Crystal record: Hf3ScP4 (P3m1)

Hf3ScP4 was modelled from Hf3ZrP4 (P3m1) by replacing Zr by Sc.

We optimised the atoms and lattice with plane-wave r2SCAN in VASP, keeping the symmetry. For comparison we relaxed it with PBEsol (GPAW), the machine-learned potential PET-OMAD-S and BEEF-vdW (VASP).

Computing times, on virtual CPUs of a shared Intel Xeon server
Method | k-points | One run
r2SCAN (VASP) | 13×13×3 | not given
PBEsol (GPAW) | 13×13×3 | 2.5 min on 4 CPUs
BEEF-vdW (VASP) | 13×13×3 | not given
PET-OMAD-S | n/a | under 1 s on 1 CPU
One run is the wall time to compute the 8-atom cell from scratch, at fixed geometry with those k-points, plus any analysis of its bands, orbitals and charges, which differs between methods.

The formation energy's elemental references include orthorhombic P. BEEF-vdW is a GGA with nonlocal correlation for dispersion forces, fitted with surface chemistry in mind. The density of states is a broadened average over interpolated bands, and can be 20% or more from the value at the Fermi level itself.

The crystal is trigonal (P3m1). Its primitive cell in extended XYZ format, in Å:
8
Lattice="3.6704 0 0 -1.8352 3.1786 0 0 0 12.45" pbc="T T T"
P 0 0 7.821
P 0 2.119 1.671
P 1.835 1.06 4.757
P 1.835 1.06 11.012
Sc 0 2.119 9.516
Hf 0 0 0.039
Hf 0 0 3.304
Hf 0 2.119 6.228

At 0 K, PET-OMAD-S finds no imaginary vibration in a supercell of 32 atoms.

Property | Method and value
Formation energy (eV/atom) | r2SCAN gives −1.498, PBEsol gives −1.415, PET-OMAD-S gives −1.412, BEEF-vdW gives −1.324
Volume per atom (Å³) | r2SCAN gives 18.16, PBEsol gives 17.78, PET-OMAD-S gives 17.71, BEEF-vdW gives 18.23
Bulk modulus (GPa) | PET-OMAD-S gives 133
Density of states at E_F (states/eV per atom) | r2SCAN gives 0.31, PBEsol gives 0.32, BEEF-vdW gives 0.33

It has no band gap in r2SCAN, and the states at the Fermi level are mainly Hf d.